Crystal record: Hf4Ir4Co4Zn3In (P-43m)

This crystal was modelled from HfIrCoIn (F-43m) by replacing 75% of the In by Zn in an ordered pattern.

VASP relaxed the cell in PBEsol, with PBE PAW potentials (Co, Zn, In_d, Hf_pv, Ir), a 450 eV cutoff, Gaussian smearing of 0.1 eV. A copy was also relaxed with the machine-learned potential PET-OMat-S.

Computing times, on virtual CPUs of a shared Intel Xeon server
Method | k-points | One run
PBEsol (VASP) | 5×5×5 | not given
r2SCAN (VASP) | 5×5×5 | not given
PET-OMat-S | n/a | under 1 s on 1 CPU
PBEsol+DMFT (w2dynamics) | 6×6×6 | 9.6 min on 8 CPUs
One run is the wall time to compute the 16-atom cell from scratch, at fixed geometry with those k-points, plus any analysis of its bands, orbitals and charges, which differs between methods. DMFT's k-points and times are for primitive cells, which can have fewer atoms, and one run covers its bands and all the iterations of its loop.

Bulk Hf4Ir4Co4Zn3In was computed with parallel spins. At its relaxed geometry under PBEsol, the lower of two antiparallel starts ends within 15 meV per magnetic atom, so the true order is left open.

The crystal is cubic (P-43m). Its primitive cell in POSCAR format:
Hf4Ir4Co4Zn3In
1.0
-6.1622 0 0
0 0 6.1622
0 6.1622 0
Co Zn In Hf Ir
4 3 1 4 4
Direct
0.2541 0.7459 0.7541
0.2541 0.2541 0.2459
0.7459 0.7459 0.2459
0.7459 0.2541 0.7541
0.5 0.5 0.5
0.5 0 0
0 0.5 0
0 0 0.5
0 0 0
0 0.5 0.5
0.5 0 0.5
0.5 0.5 0
0.7463 0.2537 0.2463
0.7463 0.7463 0.7537
0.2537 0.2537 0.7537
0.2537 0.7463 0.2463

Property | Method and value
Formation energy (eV/atom) | PBEsol gives −0.511, PET-OMat-S gives −0.514
Spin moment per atom (μB) | PBEsol gives 0.08
Volume per atom (Å³) | PBEsol gives 14.62, PET-OMat-S gives 15.18
Bulk modulus (GPa) | PET-OMat-S gives 182

It has no band gap in PBEsol. Dynamical mean-field theory (PBEsol+DMFT in w2dynamics; U = 7.3 eV and J = 0.88 eV on Co d) describes the paramagnet at 600 K. Such results depend on U and J. The paramagnet is a Fermi liquid. It has a mass enhancement of 1.5 and no large unscreened d moment.

At 0 K, PET-OMat-S finds no imaginary vibration at the zone centre. Its PBEsol energy of mixing from HfIrCoIn and HfIrCoZn in the F-43m structure is +10 meV/atom.